HfNb5N6 (P-31m)

This crystal was derived from HfMo5N6 (P-31m; itself made from MoN by substitution) by replacing Mo by Nb.

The geometry is from PBE (420 eV cutoff) under symmetry constraints. Values from the machine-learned potential MACE-MPA-0 follow a separate relaxation.

Computing times, on virtual CPUs of a shared Intel Xeon (Granite Rapids) server
Method | k-points | One run
PBE | 8×8×6 | 67 s on 1 CPU
r2SCAN+SOC | 8×8×6 | 8.5 min on 2 CPUs
MACE-MPA-0 | n/a | under 1 s on 1 CPU
One run is the wall time to compute the 12-atom cell from scratch, at fixed geometry with those k-points, plus any analysis of its bands, orbitals and charges, which differs between methods.

The density of states is a broadened average over interpolated bands, and can be 20% or more from the value at the Fermi level itself.

The crystal is trigonal (P-31m). Its primitive cell in extended XYZ format, in Å:
12
Lattice="5.1335 0 0 -2.5667 4.4457 0 0 0 5.8533" pbc="T T T"
N 1.722 0 1.457
N 0.861 1.491 4.397
N 1.706 2.954 1.457
N 3.411 0 4.397
N -0.861 1.491 1.457
N -1.706 2.954 4.397
Nb 0 0 0
Nb 0 2.964 0
Nb 0 2.964 2.927
Nb 2.567 1.482 0
Nb 2.567 1.482 2.927
Hf 0 0 2.927

Method | Formation energy (eV/atom) | Volume per atom (Å³) | Bulk modulus (GPa) | Density of states within 0.4 eV of E_F (states/eV per atom)
PBE | −1.021 | 11.13 | n/a | 0.37
MACE-MPA-0 | −1.070 | 11.11 | 362 | n/a

It has no band gap in PBE, and the states at the Fermi level are mainly Nb d.

At 0 K, MACE-MPA-0 finds no imaginary vibration in a supercell of 48 atoms.